Relaxed structures: TaNbN2

Biaxial strain was applied to TaNbN2 in the (0001) plane. Positive strain is tensile. The atoms and the rest of the lattice relaxed, so that the only stress is the imposed one.

TaNbN2 (P-6m2), relaxed in PBE (GPAW):
{"group": "P-6m2", "cell": {"a": 2.973, "c": 5.592}, "sites": [["N", "2g", 0, 0, 0.2495], ["Nb", "1f", "2/3", "1/3", 0.5], ["Ta", "1c", "1/3", "2/3", 0]]}

TaNbN2 (P-6m2), -2% biaxial strain in the (0001) plane, relaxed in PBE (GPAW):
{"group": "P-6m2", "cell": {"a": 2.913, "c": 5.651}, "sites": [["N", "2g", 0, 0, 0.2499], ["Nb", "1f", "2/3", "1/3", 0.5], ["Ta", "1c", "1/3", "2/3", 0]]}

TaNbN2 (P-6m2), -1% biaxial strain in the (0001) plane, relaxed in PBE (GPAW):
{"group": "P-6m2", "cell": {"a": 2.943, "c": 5.621}, "sites": [["N", "2g", 0, 0, 0.2497], ["Nb", "1f", "2/3", "1/3", 0.5], ["Ta", "1c", "1/3", "2/3", 0]]}

TaNbN2 (P-6m2), +1% biaxial strain in the (0001) plane, relaxed in PBE (GPAW):
{"group": "P-6m2", "cell": {"a": 3.003, "c": 5.563}, "sites": [["N", "2g", 0, 0, 0.2493], ["Nb", "1f", "2/3", "1/3", 0.5], ["Ta", "1c", "1/3", "2/3", 0]]}

TaNbN2 (P-6m2), +2% biaxial strain in the (0001) plane, relaxed in PBE (GPAW):
{"group": "P-6m2", "cell": {"a": 3.032, "c": 5.534}, "sites": [["N", "2g", 0, 0, 0.249], ["Nb", "1f", "2/3", "1/3", 0.5], ["Ta", "1c", "1/3", "2/3", 0]]}

TaNbN2 (P-6m2), +2% biaxial strain in the (0001) plane, other dimensions held, relaxed in PBE (GPAW):
{"group": "P-6m2", "cell": {"a": 3.032, "c": 5.592}, "sites": [["N", "2g", 0, 0, 0.249], ["Nb", "1f", "2/3", "1/3", 0.5], ["Ta", "1c", "1/3", "2/3", 0]]}
